Computed properties of HfRu2TiO8 (Cmm2)

This crystal was derived from HfZr2TiO8 (Cmm2; itself made from TiO2 by substitution) by replacing Zr by Ru.

Method
r2SCAN: meta-GGA DFT (VASP), gave the structure
PET-OMAD-S: machine-learned potential, relaxed for itself

Computing times, on virtual CPUs of a shared Intel Xeon server
Method | k-points | One run
r2SCAN (VASP) | 6×6×5 | 4.8 min on 2 CPUs
LAK (VASP) | 6×6×5 | 5.2 min on 2 CPUs
HLE17 (VASP) | 6×6×5 | 31 min on 2 CPUs
HSE06 (VASP) | 4×4×3 | 17 min on 16 CPUs
PET-OMAD-S | n/a | under 1 s on 1 CPU
One run is the wall time to compute the 12-atom cell from scratch, at fixed geometry with those k-points, plus any analysis of its bands, orbitals and charges, which differs between methods.

The thermal expansion is from quasi-harmonic theory to first order, for the perfect crystal. Against 74 measured crystals, r2SCAN's mean coefficient was typically 10% off, and one time in ten 30% or more. PBEsol's was no worse, at 9% and 21%. The phonons were computed in supercells, with k-meshes of their own and a smearing of 0.3 eV. The learned potential's expansion is only a rough guide: typically 10% off PBEsol's, and at times a third or more. A metal's electrons add a small part, which the learned potential leaves out. The heat capacity is that of harmonic phonons and any free electrons at the static lattice, with the work of expansion. Against 65 measured crystals, the heat capacity in r2SCAN or PBEsol was typically 1.5% off, and one time in ten 5% or more.

Structure
{"space_group": "Cmm2 (No. 35)", "abc_angstrom": [6.605, 6.608, 6.022], "angles": [90, 90, 90], "sites": [["O", "4e", 0, 0.2931, 0.7561], ["O", "4d", 0.2069, 0, 0.9878], ["O", "4e", 0, 0.3101, 0.2505], ["O", "4d", 0.2081, 0, 0.506], ["Ti", "2b", 0, 0.5, 0.999], ["Ru", "2a", 0, 0, 0.7428], ["Ru", "2b", 0, 0.5, 0.516], ["Hf", "2a", 0, 0, 0.2415]]}

Properties
Property | Method and value
Formation energy (eV/atom) | r2SCAN gives −2.338
Volume per atom (Å³) | r2SCAN gives 10.95, PET-OMAD-S gives 10.86
Mean linear thermal expansion coefficient at 300 K (10⁻⁶/K) | r2SCAN gives 4.16, PET-OMAD-S gives 3.97
Heat capacity at constant pressure at 300 K (J/(K·mol of atoms)) | r2SCAN gives 19.2, PET-OMAD-S gives 19.3

It has no band gap in r2SCAN, and the states at the Fermi level are mainly Ru d and O p. PBEsol+DMFT in the program w2dynamics has no result, as it moved more charge than its fixed density allows.

Stability
At 0 K, r2SCAN finds no imaginary vibration at the zone centre.